Relaxed structures from a DFT study of interstitial Co in RuSi (P213)

They can include metastable forms and reference structures, such as a clean host or a free molecule. Learned potentials proposed many of the starting structures, and made any amorphous part.

A periodic cell (CoRu80Si80, charge +3), relaxed in r2SCAN:
161
Lattice="4.7051 9.4102 9.4102 9.4102 -4.7051 9.4102 4.7051 9.4102 -9.4102" pbc="T T T"
Ru 6.505 8.854 -6.506
Si 5.107 7.505 -5.159
Si 7.479 9 -4.296
Si 7.467 13.709 -4.265
Ru 5.305 5.303 -4.227
Ru 5.278 9.979 -4.153
Ru 8.853 7.629 -2.918
Ru 4.147 7.654 -2.929
Ru 8.845 12.324 -2.92
Si 6.673 6.651 -2.783
Si 6.646 11.346 -2.77
Si 4.234 5.358 -2.238
Si 8.991 5.129 -1.94
Si 9.001 9.828 -1.935
Si 8.994 14.529 -1.937
Ru 6.485 4.166 -1.797
Ru 6.492 8.846 -1.795
Ru 11.203 8.849 -1.788
Co 4.002 4.009 -0.705
Ru 2.913 1.764 -0.565
Ru 7.635 6.511 -0.572
Ru 12.312 6.489 -0.562
Ru 7.621 11.195 -0.565
Si 5.364 2.497 -0.424
Si 5.125 7.5 -0.389
Si 9.831 7.477 -0.411
Si 9.82 12.182 -0.416
Si 7.507 4.317 0.423
Si 12.169 4.29 0.416
Si 7.478 8.997 0.417
Si 12.159 8.998 0.423
Si 7.474 13.7 0.413
Ru 0.568 0.566 0.551
Ru 9.963 5.263 0.567
Ru 5.271 9.965 0.56
Ru 9.97 9.976 0.571
Ru 9.968 14.685 0.559
Si 2.479 4.255 0.655
Ru 5.361 5.354 0.663
Ru 4.165 2.901 1.782
Ru 8.845 2.907 1.786
Ru 4.132 7.635 1.801
Ru 8.864 7.63 1.797
Ru 13.541 7.612 1.794
Ru 8.848 12.329 1.789
Ru 8.844 17.038 1.786
Si 11.337 6.647 1.942
Si 6.644 11.345 1.937
Si 11.346 11.353 1.935
Si 11.348 16.053 1.933
Si 1.919 1.921 1.957
Si 6.653 1.917 1.976
Si 6.69 6.691 1.988
Si 4.306 0.396 2.797
Si 4.316 5.122 2.807
Si 8.993 5.116 2.775
Si 13.697 5.125 2.757
Si 8.996 9.828 2.772
Si 13.662 9.818 2.8
Si 8.992 14.538 2.75
Ru 6.511 4.132 2.941
Ru 11.189 4.143 2.914
Ru 6.495 8.862 2.927
Ru 11.202 8.856 2.927
Ru 11.21 13.56 2.901
Ru 2.923 1.793 4.128
Ru 12.311 1.796 4.135
Ru 12.321 6.495 4.14
Ru 7.615 11.203 4.145
Ru 12.341 15.917 4.131
Ru 7.631 1.784 4.153
Ru 7.63 6.498 4.164
Ru 12.314 11.215 4.15
Si 5.13 2.761 4.29
Si 9.824 2.765 4.295
Si 5.114 7.474 4.29
Si 9.83 7.472 4.297
Si 14.511 7.469 4.3
Si 9.825 12.177 4.255
Si 14.521 12.185 4.296
Si 7.472 -0.417 5.132
Si 7.475 4.295 5.136
Si 12.168 4.302 5.103
Si 7.47 8.993 5.123
Si 12.167 8.999 5.129
Si 7.455 13.691 5.09
Si 12.205 13.718 5.104
Ru 5.269 0.562 5.274
Ru 9.968 0.55 5.282
Ru 5.26 5.269 5.268
Ru 9.975 5.266 5.278
Ru 5.259 9.963 5.268
Ru 9.961 9.983 5.277
Ru 14.665 9.983 5.278
Ru 14.676 14.675 5.274
Ru 8.846 -1.802 6.495
Ru 8.845 2.916 6.501
Ru 4.133 7.616 6.49
Ru 8.85 7.617 6.499
Ru 13.548 7.619 6.496
Ru 8.845 12.326 6.466
Ru 13.533 12.333 6.502
Si 6.64 -2.768 6.645
Si 6.641 1.943 6.642
Si 11.327 1.961 6.622
Si 6.642 6.641 6.643
Si 11.349 6.637 6.645
Si 6.616 11.321 6.62
Si 11.361 11.333 6.635
Si 16.047 11.349 6.648
Si 8.957 0.42 7.472
Si 8.995 5.118 7.475
Si 13.712 5.142 7.467
Si 8.988 9.791 7.472
Si 13.714 9.807 7.472
Ru 11.165 -0.563 7.617
Ru 6.491 4.145 7.618
Ru 11.204 4.132 7.622
Ru 6.488 8.844 7.619
Ru 11.205 8.837 7.618
Ru 15.909 8.839 7.62
Ru 15.897 13.549 7.622
Ru 7.602 1.806 8.849
Ru 7.62 6.496 8.848
Ru 12.33 6.487 8.845
Ru 17.027 11.199 8.847
Ru 12.308 1.781 8.867
Ru 12.356 11.185 8.854
Si 9.784 -1.945 8.984
Si 9.806 2.796 9.005
Si 5.11 7.471 8.99
Si 9.83 7.456 8.996
Si 14.538 7.464 8.999
Si 14.551 12.171 9.005
Si 7.466 4.299 9.822
Si 12.173 4.282 9.828
Si 7.469 8.962 9.828
Si 12.209 8.957 9.818
Ru 9.888 0.6 10.007
Ru 9.979 5.265 9.971
Ru 10.006 9.89 10.013
Ru 14.682 9.96 9.977
Ru 8.835 2.934 11.206
Ru 8.852 7.608 11.209
Ru 13.561 7.606 11.206
Si 16.052 11.347 11.345
Si 11.327 1.971 11.358
Si 11.354 6.636 11.353
Si 9.003 5.133 12.174
Si 13.7 5.124 12.181
Si 13.702 9.816 12.181
Ru 11.197 4.15 12.336
Ru 11.211 8.832 12.344
Ru 15.9 8.844 12.324
Ru 11.186 -0.557 12.361
Ru 12.315 1.785 13.553
Ru 12.324 6.489 13.557
Si 9.84 7.467 13.709
Si 14.524 7.465 13.697
Si 12.171 4.29 14.537
Si 13.687 5.107 16.882

A periodic cell (CoRu80Si80, charge -3), relaxed in r2SCAN:
161
Lattice="4.7051 9.4102 9.4102 9.4102 -4.7051 9.4102 4.7051 9.4102 -9.4102" pbc="T T T"
Ru 6.495 8.83 -6.476
Si 5.112 7.458 -5.12
Ru 7.64 11.159 -5.149
Si 7.45 8.967 -4.254
Si 7.466 13.695 -4.277
Ru 5.266 5.262 -4.137
Ru 5.242 9.967 -4.138
Ru 4.139 7.618 -2.941
Ru 8.853 7.622 -2.917
Ru 8.866 12.335 -2.9
Si 6.641 6.639 -2.762
Si 6.649 11.342 -2.77
Si 4.252 5.108 -1.952
Si 8.988 5.102 -1.937
Si 9.001 9.833 -1.945
Si 9.009 14.537 -1.941
Ru 6.486 4.149 -1.779
Ru 6.497 8.853 -1.792
Ru 11.191 8.881 -1.784
Ru 3.031 1.669 -0.676
Ru 7.626 6.501 -0.565
Ru 12.188 6.468 -0.611
Ru 7.624 11.2 -0.564
Si 5.157 2.718 -0.423
Si 5.153 7.517 -0.378
Si 9.826 7.462 -0.426
Si 9.829 12.183 -0.419
Si 7.474 4.291 0.412
Si 12.175 4.269 0.389
Si 2.984 4.594 0.443
Si 7.482 9 0.414
Si 12.162 9.007 0.421
Si 7.475 13.698 0.411
Ru 0.56 0.494 0.483
Co 1.704 3.006 0.641
Ru 9.949 5.236 0.567
Ru 5.281 5.291 0.579
Ru 5.283 9.975 0.572
Ru 9.974 9.982 0.564
Ru 9.978 14.689 0.559
Ru 4.209 2.84 1.784
Ru 8.832 2.897 1.783
Ru 4.157 7.646 1.839
Ru 8.854 7.616 1.777
Ru 13.527 7.642 1.815
Ru 8.849 12.329 1.786
Ru 8.842 17.028 1.787
Si 6.619 1.922 1.931
Si 11.333 6.64 1.92
Si 6.652 6.664 1.94
Si 6.653 11.349 1.944
Si 11.349 11.36 1.931
Si 11.352 16.041 1.943
Si 1.914 1.717 2.219
Si 13.698 5.135 2.718
Si 4.311 0.436 2.756
Si 4.265 5.079 2.778
Si 8.991 5.094 2.763
Si 8.998 9.817 2.765
Si 13.691 9.835 2.778
Si 8.999 14.529 2.761
Ru 6.487 4.139 2.917
Ru 11.196 4.127 2.902
Ru 11.189 8.836 2.907
Ru 6.521 8.855 2.926
Ru 11.195 13.559 2.919
Ru 7.629 1.786 4.135
Ru 12.325 1.78 4.132
Ru 7.623 6.478 4.125
Ru 12.318 6.485 4.128
Ru 7.629 11.199 4.142
Ru 12.327 11.196 4.127
Ru 12.321 15.897 4.152
Si 5.129 2.75 4.284
Si 9.826 2.758 4.288
Si 9.832 7.447 4.268
Si 5.115 7.473 4.283
Si 14.526 7.47 4.29
Si 9.836 12.161 4.269
Si 14.526 12.177 4.295
Si 7.467 -0.409 5.11
Si 7.47 4.281 5.112
Si 12.185 4.289 5.101
Si 7.473 8.991 5.126
Si 12.189 8.984 5.104
Si 7.48 13.695 5.143
Si 12.169 13.697 5.127
Ru 9.975 5.242 5.242
Ru 9.992 9.95 5.237
Ru 5.291 0.57 5.273
Ru 9.972 0.563 5.276
Ru 5.27 5.266 5.263
Ru 5.259 9.981 5.271
Ru 14.675 9.972 5.28
Ru 14.667 14.669 5.273
Ru 8.819 -1.789 6.487
Ru 8.848 2.912 6.492
Ru 4.146 7.621 6.49
Ru 8.869 7.575 6.463
Ru 13.564 7.605 6.481
Ru 8.903 12.293 6.46
Ru 13.533 12.313 6.487
Si 6.596 -2.74 6.609
Si 11.367 1.932 6.637
Si 6.662 6.617 6.628
Si 11.364 6.613 6.626
Si 6.682 11.337 6.611
Si 11.341 11.349 6.634
Si 16.06 11.34 6.635
Si 6.652 1.935 6.653
Si 9.06 9.749 7.406
Si 9.04 0.419 7.5
Si 8.998 5.12 7.451
Si 13.699 5.108 7.461
Si 13.698 9.811 7.463
Ru 11.288 -0.563 7.565
Ru 6.504 4.148 7.617
Ru 11.194 4.164 7.591
Ru 6.527 8.808 7.559
Ru 11.234 8.813 7.593
Ru 15.906 8.842 7.624
Ru 15.886 13.512 7.618
Si 9.518 -1.904 8.784
Ru 7.625 1.805 8.848
Ru 12.366 1.937 8.839
Ru 7.637 6.492 8.842
Ru 12.343 6.483 8.845
Ru 12.325 11.186 8.839
Ru 17.034 11.189 8.843
Si 9.835 2.792 9.001
Si 5.123 7.493 8.984
Si 9.841 7.466 9
Si 14.536 7.464 8.993
Si 14.514 12.161 8.99
Si 7.47 4.297 9.818
Si 12.186 4.287 9.822
Si 7.481 8.953 9.784
Si 12.198 8.976 9.806
Ru 10.008 9.902 9.946
Ru 9.947 0.598 9.996
Ru 9.986 5.268 9.97
Ru 14.682 9.963 9.972
Ru 8.837 2.939 11.195
Ru 8.842 7.611 11.211
Ru 13.558 7.613 11.198
Si 11.352 6.636 11.349
Si 16.055 11.341 11.342
Si 11.35 1.959 11.356
Si 9 5.126 12.178
Si 13.716 5.125 12.194
Si 13.702 9.815 12.176
Ru 11.184 -0.529 12.349
Ru 11.192 4.14 12.33
Ru 11.199 8.838 12.322
Ru 15.902 8.842 12.335
Ru 12.32 6.497 13.549
Ru 12.32 1.787 13.565
Si 9.818 7.47 13.697
Si 14.524 7.471 13.7
Si 12.17 4.291 14.532
Si 13.712 5.095 16.912

A periodic cell (CoRu80Si80, charge -2, atomic moments summing to 1.1 μB), relaxed in r2SCAN:
161
Lattice="4.7051 9.4102 9.4102 9.4102 -4.7051 9.4102 4.7051 9.4102 -9.4102" pbc="T T T"
Ru 6.498 8.826 -6.477
Si 5.11 7.461 -5.119
Ru 7.648 11.159 -5.149
Si 7.452 8.967 -4.254
Si 7.466 13.696 -4.27
Ru 5.269 5.266 -4.137
Ru 5.247 9.969 -4.137
Ru 4.14 7.622 -2.938
Ru 8.854 7.621 -2.913
Ru 8.868 12.335 -2.895
Si 6.642 6.643 -2.764
Si 6.651 11.344 -2.766
Si 4.263 5.115 -1.954
Si 8.987 5.106 -1.934
Si 9.004 9.834 -1.939
Si 9.01 14.539 -1.938
Ru 6.487 4.152 -1.774
Ru 6.5 8.857 -1.792
Ru 11.193 8.874 -1.781
Ru 3.029 1.672 -0.675
Ru 7.623 6.507 -0.565
Ru 12.198 6.461 -0.609
Ru 7.625 11.202 -0.56
Si 5.153 2.721 -0.421
Si 5.153 7.518 -0.382
Si 9.824 7.464 -0.422
Si 9.829 12.185 -0.416
Si 7.479 4.296 0.413
Si 12.171 4.266 0.395
Si 2.988 4.596 0.45
Si 7.482 9.004 0.415
Si 12.159 9.011 0.425
Si 7.473 13.7 0.412
Ru 0.555 0.504 0.496
Ru 9.947 5.239 0.567
Ru 5.287 5.294 0.576
Ru 5.283 9.977 0.574
Ru 9.973 9.985 0.568
Ru 9.978 14.691 0.558
Co 1.698 3.011 0.655
Ru 4.197 2.849 1.792
Ru 8.832 2.899 1.784
Ru 4.154 7.645 1.83
Ru 8.853 7.619 1.781
Ru 13.523 7.639 1.803
Ru 8.848 12.333 1.788
Ru 8.841 17.027 1.793
Si 6.617 1.93 1.938
Si 11.331 6.64 1.921
Si 6.652 6.666 1.944
Si 6.653 11.351 1.946
Si 11.35 11.363 1.933
Si 11.355 16.038 1.944
Si 1.909 1.713 2.231
Si 13.694 5.125 2.729
Si 4.313 0.433 2.762
Si 4.28 5.088 2.783
Si 8.989 5.097 2.766
Si 8.999 9.82 2.768
Si 13.692 9.835 2.778
Si 8.998 14.534 2.761
Ru 6.491 4.143 2.921
Ru 11.195 4.129 2.904
Ru 11.192 8.84 2.908
Ru 6.515 8.855 2.93
Ru 11.195 13.562 2.918
Ru 7.627 1.788 4.137
Ru 12.323 1.782 4.136
Ru 7.625 6.484 4.129
Ru 12.319 6.488 4.126
Ru 7.627 11.2 4.143
Ru 12.326 11.199 4.129
Ru 12.324 15.901 4.155
Si 5.134 2.754 4.291
Si 9.823 2.762 4.288
Si 5.115 7.473 4.286
Si 9.831 7.452 4.271
Si 14.523 7.47 4.297
Si 9.834 12.164 4.271
Si 14.524 12.178 4.297
Si 7.469 -0.406 5.114
Si 7.473 4.288 5.115
Si 12.183 4.291 5.103
Si 7.473 8.995 5.13
Si 12.187 8.989 5.106
Si 7.474 13.701 5.146
Si 12.168 13.699 5.124
Ru 9.976 5.246 5.246
Ru 9.991 9.953 5.242
Ru 5.293 0.569 5.278
Ru 9.968 0.566 5.274
Ru 5.271 5.267 5.266
Ru 5.259 9.983 5.272
Ru 14.674 9.975 5.282
Ru 14.669 14.672 5.271
Ru 8.826 -1.791 6.482
Ru 8.848 2.915 6.492
Ru 4.144 7.619 6.49
Ru 8.869 7.581 6.468
Ru 13.562 7.608 6.483
Ru 8.897 12.304 6.462
Ru 13.532 12.321 6.489
Si 6.601 -2.743 6.611
Si 11.363 1.937 6.635
Si 6.662 6.619 6.632
Si 11.363 6.617 6.629
Si 6.683 11.341 6.612
Si 16.061 11.338 6.638
Si 11.337 11.353 6.636
Si 6.652 1.94 6.654
Si 9.057 9.753 7.411
Si 9.031 0.425 7.49
Si 8.997 5.124 7.453
Si 13.699 5.112 7.462
Si 13.697 9.812 7.467
Ru 11.272 -0.554 7.576
Ru 6.506 4.151 7.62
Ru 11.194 4.165 7.596
Ru 6.519 8.809 7.565
Ru 11.231 8.818 7.598
Ru 15.906 8.844 7.624
Ru 15.884 13.515 7.618
Si 9.521 -1.909 8.778
Ru 7.628 1.805 8.849
Ru 12.368 1.926 8.834
Ru 7.637 6.496 8.846
Ru 12.344 6.487 8.847
Ru 12.322 11.19 8.839
Ru 17.033 11.191 8.846
Si 9.832 2.796 9.002
Si 5.119 7.497 8.991
Si 9.84 7.472 9.002
Si 14.536 7.467 8.996
Si 14.513 12.163 8.991
Si 7.471 4.301 9.822
Si 12.184 4.294 9.822
Si 7.479 8.957 9.786
Si 12.197 8.98 9.809
Ru 9.959 0.604 9.998
Ru 9.986 5.273 9.973
Ru 10.007 9.913 9.955
Ru 14.68 9.965 9.973
Ru 8.839 2.942 11.198
Ru 8.841 7.615 11.213
Ru 13.556 7.615 11.202
Si 16.053 11.341 11.346
Si 11.349 1.964 11.357
Si 11.352 6.64 11.351
Si 9.001 5.13 12.18
Si 13.716 5.127 12.193
Si 13.702 9.818 12.177
Ru 11.195 4.142 12.335
Ru 11.201 8.841 12.327
Ru 15.904 8.845 12.336
Ru 11.185 -0.545 12.357
Ru 12.322 1.785 13.561
Ru 12.317 6.495 13.551
Si 9.82 7.47 13.699
Si 14.524 7.47 13.695
Si 12.17 4.29 14.534
Si 13.708 5.093 16.905

A periodic cell (CoRu80Si80, charge +2, atomic moments summing to 1 μB), relaxed in r2SCAN:
161
Lattice="4.7051 9.4102 9.4102 9.4102 -4.7051 9.4102 4.7051 9.4102 -9.4102" pbc="T T T"
Ru 6.504 8.85 -6.501
Si 5.105 7.505 -5.156
Si 7.477 8.996 -4.293
Si 7.47 13.706 -4.267
Ru 5.303 5.305 -4.233
Ru 5.274 9.974 -4.148
Ru 8.853 7.628 -2.917
Ru 4.143 7.651 -2.925
Ru 8.846 12.326 -2.918
Si 6.671 6.644 -2.776
Si 6.646 11.346 -2.769
Si 4.251 5.357 -2.229
Si 8.988 5.124 -1.937
Si 8.998 9.826 -1.934
Si 8.993 14.53 -1.936
Ru 6.5 4.174 -1.806
Ru 6.491 8.843 -1.793
Ru 11.2 8.85 -1.785
Co 4.003 4.008 -0.696
Ru 2.912 1.747 -0.566
Ru 7.642 6.516 -0.566
Ru 12.315 6.49 -0.56
Ru 7.621 11.195 -0.565
Si 5.365 2.496 -0.41
Si 5.122 7.493 -0.388
Si 9.834 7.475 -0.407
Si 9.82 12.18 -0.417
Si 7.499 4.317 0.423
Si 12.17 4.291 0.417
Si 7.478 8.995 0.417
Si 12.161 8.999 0.423
Si 7.472 13.7 0.414
Ru 0.563 0.56 0.56
Ru 9.968 5.265 0.57
Ru 5.273 9.969 0.564
Ru 9.97 9.976 0.573
Ru 9.967 14.684 0.559
Si 2.48 4.267 0.661
Ru 5.363 5.36 0.668
Ru 4.177 2.892 1.804
Ru 8.843 2.906 1.786
Ru 4.136 7.642 1.812
Ru 8.867 7.631 1.801
Ru 13.542 7.609 1.794
Ru 8.847 12.331 1.787
Ru 8.843 17.036 1.788
Si 1.941 1.917 1.948
Si 11.341 6.646 1.944
Si 6.646 11.346 1.938
Si 11.348 11.352 1.935
Si 11.349 16.05 1.935
Si 6.644 1.923 1.974
Si 6.693 6.693 1.993
Si 4.304 0.399 2.795
Si 4.316 5.121 2.8
Si 8.993 5.115 2.776
Si 13.697 5.123 2.762
Si 8.999 9.829 2.774
Si 13.663 9.813 2.803
Si 8.991 14.536 2.752
Ru 6.517 4.136 2.947
Ru 11.19 4.144 2.915
Ru 6.499 8.863 2.931
Ru 11.206 8.855 2.927
Ru 11.21 13.557 2.9
Ru 2.916 1.789 4.138
Ru 12.31 1.796 4.135
Ru 12.321 6.494 4.145
Ru 7.617 11.203 4.14
Ru 12.317 11.213 4.15
Ru 12.343 15.913 4.132
Ru 7.629 1.785 4.152
Ru 7.632 6.501 4.167
Si 5.125 2.762 4.287
Si 9.822 2.766 4.295
Si 5.114 7.476 4.291
Si 9.831 7.474 4.298
Si 14.512 7.463 4.299
Si 9.825 12.175 4.255
Si 14.523 12.182 4.294
Si 7.471 -0.415 5.132
Si 7.475 4.296 5.137
Si 12.165 4.298 5.106
Si 7.473 8.997 5.128
Si 12.17 8.999 5.132
Si 7.452 13.697 5.098
Si 12.201 13.713 5.109
Ru 5.267 0.564 5.276
Ru 9.967 0.556 5.28
Ru 5.262 5.272 5.273
Ru 9.974 5.268 5.277
Ru 5.264 9.969 5.276
Ru 9.966 9.978 5.274
Ru 14.668 9.978 5.276
Ru 14.677 14.674 5.277
Ru 8.837 -1.798 6.492
Ru 8.844 2.918 6.5
Ru 4.131 7.617 6.491
Ru 8.851 7.62 6.502
Ru 13.553 7.616 6.497
Ru 8.841 12.331 6.45
Ru 13.543 12.326 6.499
Si 6.638 -2.768 6.647
Si 6.64 1.945 6.641
Si 11.326 1.952 6.645
Si 6.644 6.64 6.645
Si 11.351 6.638 6.645
Si 6.63 11.333 6.632
Si 16.045 11.35 6.648
Si 11.354 11.353 6.631
Si 8.956 0.419 7.471
Si 8.995 5.119 7.474
Si 13.71 5.138 7.473
Si 8.991 9.801 7.468
Si 13.71 9.806 7.47
Ru 11.149 -0.569 7.622
Ru 6.49 4.147 7.619
Ru 11.2 4.14 7.619
Ru 6.485 8.836 7.621
Ru 11.205 8.836 7.615
Ru 15.908 8.841 7.622
Ru 15.898 13.551 7.625
Ru 7.6 1.808 8.848
Ru 7.621 6.493 8.85
Ru 12.331 6.488 8.849
Ru 17.025 11.199 8.847
Ru 12.298 1.798 8.88
Ru 12.354 11.187 8.852
Si 9.792 -1.952 8.989
Si 9.81 2.792 9.003
Si 5.109 7.471 8.992
Si 9.829 7.457 8.996
Si 14.538 7.464 9
Si 14.547 12.174 9.005
Si 7.466 4.298 9.823
Si 12.176 4.279 9.827
Si 7.467 8.96 9.828
Si 12.208 8.956 9.817
Ru 9.876 0.596 10.014
Ru 9.981 5.265 9.972
Ru 10.009 9.877 10.011
Ru 14.68 9.962 9.977
Ru 8.835 2.936 11.206
Ru 8.851 7.604 11.211
Ru 13.561 7.609 11.208
Si 11.334 1.968 11.35
Si 16.05 11.348 11.347
Si 11.353 6.636 11.355
Si 9.004 5.13 12.176
Si 13.705 5.127 12.185
Si 13.701 9.818 12.183
Ru 11.196 4.147 12.338
Ru 11.209 8.829 12.348
Ru 15.901 8.846 12.326
Ru 11.186 -0.563 12.361
Ru 12.314 1.783 13.552
Ru 12.326 6.488 13.558
Si 9.838 7.467 13.711
Si 14.526 7.467 13.702
Si 12.172 4.289 14.537
Si 13.691 5.111 16.883

A periodic cell (CoRu80Si80, charge +1, atomic moments summing to 2 μB), relaxed in r2SCAN:
161
Lattice="4.7051 9.4102 9.4102 9.4102 -4.7051 9.4102 4.7051 9.4102 -9.4102" pbc="T T T"
Ru 6.391 8.753 -6.396
Si 5.064 7.423 -5.067
Si 7.441 8.993 -4.265
Si 7.453 13.715 -4.266
Ru 5.257 5.252 -4.129
Ru 5.239 9.975 -4.113
Ru 4.124 7.612 -2.892
Ru 8.854 7.628 -2.916
Ru 8.845 12.329 -2.917
Si 6.646 6.64 -2.767
Si 6.639 11.352 -2.774
Si 4.286 5.116 -1.93
Si 8.996 5.12 -1.935
Si 8.994 9.817 -1.918
Si 8.988 14.531 -1.944
Ru 6.493 4.145 -1.786
Ru 6.495 8.842 -1.79
Ru 11.207 8.845 -1.786
Ru 2.921 1.784 -0.61
Ru 7.626 6.497 -0.567
Ru 12.324 6.497 -0.563
Ru 7.616 11.199 -0.567
Si 5.128 2.778 -0.424
Si 5.113 7.474 -0.414
Si 9.826 7.47 -0.413
Si 9.815 12.18 -0.418
Si 2.764 4.314 0.407
Si 7.477 4.298 0.412
Si 12.182 4.29 0.413
Si 7.47 8.994 0.411
Si 12.165 9.013 0.409
Si 7.464 13.698 0.415
Ru 0.547 0.526 0.538
Ru 5.273 5.281 0.559
Ru 9.975 5.269 0.564
Ru 5.269 9.966 0.56
Ru 9.966 9.978 0.562
Ru 9.973 14.681 0.554
Co 3.049 0.696 1.657
Ru 8.853 2.921 1.792
Ru 4.139 2.966 1.785
Ru 4.136 7.623 1.792
Ru 8.848 7.622 1.788
Ru 13.52 7.63 1.792
Ru 8.841 12.329 1.786
Ru 8.816 17.006 1.791
Si 6.669 1.956 1.932
Si 1.691 2.215 1.934
Si 6.65 6.644 1.934
Si 11.326 6.647 1.946
Si 6.643 11.345 1.936
Si 11.335 11.358 1.941
Si 11.341 16.031 1.966
Si 8.999 5.119 2.766
Si 13.67 5.093 2.769
Si 4.293 5.157 2.768
Si 8.992 9.825 2.764
Si 13.662 9.862 2.756
Si 8.985 14.53 2.764
Ru 6.491 4.146 2.909
Ru 11.198 4.145 2.921
Ru 6.497 8.839 2.908
Ru 11.195 8.859 2.917
Ru 11.187 13.556 2.914
Si 4.577 0.436 3.008
Ru 7.628 1.801 4.146
Ru 7.623 6.49 4.14
Ru 12.322 6.505 4.138
Ru 7.618 11.195 4.138
Ru 12.312 11.213 4.149
Ru 2.875 1.814 4.157
Ru 12.3 1.776 4.153
Ru 12.323 15.881 4.167
Si 5.107 2.788 4.298
Si 9.828 2.764 4.297
Si 5.114 7.475 4.29
Si 9.825 7.471 4.287
Si 14.525 7.482 4.324
Si 9.817 12.178 4.291
Si 14.52 12.184 4.298
Si 7.469 4.287 5.112
Si 12.179 4.295 5.125
Si 7.471 8.99 5.104
Si 12.174 9.004 5.123
Si 7.462 13.694 5.125
Si 12.166 13.692 5.123
Si 7.505 -0.403 5.153
Ru 5.275 0.563 5.296
Ru 9.961 0.557 5.278
Ru 5.256 5.266 5.255
Ru 9.979 5.266 5.263
Ru 5.256 9.967 5.251
Ru 9.973 9.974 5.266
Ru 14.663 9.989 5.288
Ru 14.677 14.674 5.276
Ru 8.853 -1.803 6.501
Ru 8.848 2.919 6.498
Ru 4.12 7.614 6.485
Ru 8.859 7.615 6.485
Ru 13.539 7.622 6.503
Ru 8.845 12.324 6.491
Ru 13.545 12.333 6.5
Si 6.645 -2.77 6.644
Si 6.655 1.949 6.647
Si 6.656 6.61 6.605
Si 11.343 6.646 6.649
Si 6.639 11.348 6.609
Si 11.347 11.354 6.645
Si 11.336 1.935 6.654
Si 16.038 11.354 6.653
Si 9.009 9.827 7.45
Si 8.996 0.409 7.482
Si 9.005 5.115 7.456
Si 13.696 5.112 7.489
Ru 6.46 8.806 7.524
Si 13.697 9.822 7.481
Ru 11.201 -0.57 7.623
Ru 6.486 4.142 7.609
Ru 11.194 4.142 7.627
Ru 15.899 8.843 7.625
Ru 11.201 8.852 7.631
Ru 15.9 13.554 7.627
Ru 7.612 1.797 8.846
Ru 7.617 6.466 8.837
Ru 12.332 11.206 8.845
Ru 17.018 11.191 8.847
Ru 12.316 1.791 8.855
Ru 12.324 6.493 8.852
Si 9.813 -1.95 8.98
Si 9.815 2.773 8.999
Si 5.084 7.474 8.988
Si 9.843 7.463 9.008
Si 14.53 7.462 8.993
Si 14.53 12.176 9
Si 7.485 8.754 9.542
Si 7.456 4.274 9.822
Si 12.173 4.291 9.826
Si 12.214 8.993 9.822
Ru 9.959 0.574 9.964
Ru 9.97 5.27 9.969
Ru 10.023 9.981 9.977
Ru 14.674 9.968 9.977
Ru 8.836 2.923 11.202
Ru 8.87 7.608 11.237
Ru 13.57 7.6 11.2
Si 11.339 1.953 11.349
Si 11.359 6.618 11.357
Si 16.038 11.345 11.356
Si 8.992 5.132 12.176
Si 13.705 5.112 12.175
Si 13.711 9.818 12.184
Ru 11.186 4.143 12.322
Ru 15.903 8.842 12.334
Ru 11.156 -0.467 12.359
Ru 11.297 8.813 12.364
Ru 12.317 1.805 13.564
Ru 12.336 6.472 13.557
Si 9.83 7.443 13.699
Si 14.525 7.466 13.699
Si 12.164 4.281 14.527
Si 13.675 5.107 16.87
